Relaxed structures: CaScSn6

In CaScSn6, one Ca atom in 4 was replaced by Sr or Hf. All runs used one cell of 32 atoms, in which the atoms and the lattice relaxed.

Sr substituting for Ca in CaScSn6 (P4/mmm), 1 in 4, relaxed in PBEsol:
{"group": "I4/mmm", "cell": {"a": 9.301, "c": 18.368}, "sites": [["Ca", "2b", 0, 0, 0.5], ["Ca", "4c", 0, 0.5, 0], ["Sc", "4d", 0, 0.5, 0.25], ["Sc", "4e", 0, 0, 0.2495], ["Sn", "8f", 0.25, 0.25, 0.25], ["Sn", "8h", 0.2471, 0.2471, 0.5], ["Sn", "16n", 0, 0.2495, 0.371], ["Sn", "16n", 0, 0.2532, 0.1304], ["Sr", "2a", 0, 0, 0]]}

Sr substituting for Ca in CaScSn6 (P4/mmm), 1 in 4, relaxed in r2SCAN:
{"group": "I4/mmm", "cell": {"a": 9.397, "c": 18.559}, "sites": [["Ca", "2b", 0, 0, 0.5], ["Ca", "4c", 0, 0.5, 0], ["Sc", "4d", 0, 0.5, 0.25], ["Sc", "4e", 0, 0, 0.2498], ["Sn", "8f", 0.25, 0.25, 0.25], ["Sn", "8h", 0.2466, 0.2466, 0.5], ["Sn", "16n", 0, 0.2495, 0.3708], ["Sn", "16n", 0, 0.2536, 0.131], ["Sr", "2a", 0, 0, 0]]}

Sr substituting for Ca in CaScSn6 (P4/mmm), 1 in 4, relaxed in HSE06:
{"group": "I4/mmm", "cell": {"a": 9.388, "c": 18.558}, "sites": [["Ca", "2b", 0, 0, 0.5], ["Ca", "4c", 0, 0.5, 0], ["Sc", "4d", 0, 0.5, 0.25], ["Sc", "4e", 0, 0, 0.2498], ["Sn", "8f", 0.25, 0.25, 0.25], ["Sn", "8h", 0.2469, 0.2469, 0.5], ["Sn", "16n", 0, 0.2496, 0.3707], ["Sn", "16n", 0, 0.2534, 0.1309], ["Sr", "2a", 0, 0, 0]]}

Hf substituting for Ca in CaScSn6 (P4/mmm), 1 in 4, relaxed in PBEsol:
32
Lattice="0.0006 9.2426 -0.0117 -9.2443 -0.0006 -0.0027 4.6251 4.6101 9.1264" pbc="T T T"
Sn -6.984 2.264 0.013
Sn -2.291 2.275 0.011
Ca -4.636 4.627 0.003
Ca -0.011 4.609 0.019
Sn -7.016 6.999 0.02
Sn -2.256 6.991 0.018
Ca -4.63 9.24 0.012
Sn -0.012 2.219 2.293
Sn -0.011 7.007 2.308
Sn -7.027 9.242 2.295
Sn -2.236 9.242 2.29
Sn -4.633 2.289 2.383
Sn -6.967 4.615 2.384
Sn -2.302 4.616 2.384
Sn -4.632 6.953 2.385
Sc -0.012 4.547 4.647
Sc -4.636 4.616 4.596
Sn -2.297 6.929 4.56
Sn 2.278 6.942 4.559
Sc -4.609 9.248 4.641
Sc -0.028 9.285 4.64
Sn -2.331 11.547 4.561
Sn 2.309 11.535 4.56
Sn -2.346 4.618 6.798
Sn 2.319 4.618 6.788
Sn -4.633 6.916 6.765
Sn -0.011 6.908 6.774
Sn -2.336 9.241 6.798
Sn 2.317 9.242 6.787
Sn -4.633 11.579 6.806
Sn -0.011 11.561 6.81
Hf -4.65 4.683 8.839
